Computed properties of Ca4La2As3O2 (I4/mmm)

The starting structure is a calculated one from the Alexandria database (agm004489501).

The geometry is from r2SCAN (our DFT code, 500 eV cutoff) under symmetry constraints. Single-point runs followed with the hybrid HSE06 (our DFT code). Values from PBEsol (our DFT code) and the machine-learned potential SevenNet-0 follow a separate relaxation.

Computing times, on virtual CPUs of a shared AMD EPYC server
Method | k-points | One run
r2SCAN (our DFT code) | 6×6×6 | 77 s on 1 CPU
r2SCAN (VASP) | 6×6×6 | not given
PBEsol (our DFT code) | 6×6×6 | 45 s on 1 CPU
OFR2 (VASP) | 6×6×6 | not given
r2SCAN (our DFT code, second run) | 6×6×6 | 48 s on 1 CPU
HSE06 (our DFT code) | 6×6×6 | 80 s on 8 CPUs
HSE12s (our DFT code) | 6×6×6 | 85 s on 8 CPUs
SevenNet-0 | n/a | under 1 s on 1 CPU
One run is the wall time to compute the 11-atom cell from scratch, at fixed geometry with those k-points, plus any analysis of its bands, orbitals and charges, which differs between methods.

HSE06 tends to make a metal's bands too wide and its moments too large, so a GGA is often nearer to measurement. The density of states is a broadened average over interpolated bands, and can be 20% or more from the value at the Fermi level itself.

data_Ca4La2As3O2
_symmetry_space_group_name_H-M 'I4/mmm'
_symmetry_Int_Tables_number 139
_cell_length_a 4.561
_cell_length_b 4.561
_cell_length_c 24.45
_cell_angle_alpha 90
_cell_angle_beta 90
_cell_angle_gamma 90
loop_
_atom_site_label
_atom_site_fract_x
_atom_site_fract_y
_atom_site_fract_z
O1 0 0 0.4022
Ca1 0 0.5 0.0791
As1 0 0 0
As2 0 0 0.1743
La1 0 0 0.305

At 0 K, PBEsol finds no imaginary vibration at the zone centre.

Property | r2SCAN | HSE06 | PBEsol | SevenNet-0
Formation energy (eV/atom) | −2.146 | n/a | −1.936 | −1.957
Volume per atom (Å³) | 23.11 | n/a | 22.46 | 23.58
Bulk modulus (GPa) | n/a | n/a | 69 | 59
Density of states within 0.4 eV of E_F (states/eV per atom) | 0.25 | 0.20 | 0.26 | n/a
Shear modulus (GPa) | n/a | n/a | 41 | 22
Debye temperature from elasticity (K) | n/a | n/a | 346 | 259
Highest phonon at Γ (cm⁻¹) | n/a | n/a | 414 | 348

It has no band gap in r2SCAN, and the states at the Fermi level are mainly La d. It has none in HSE06 or HSE12s either.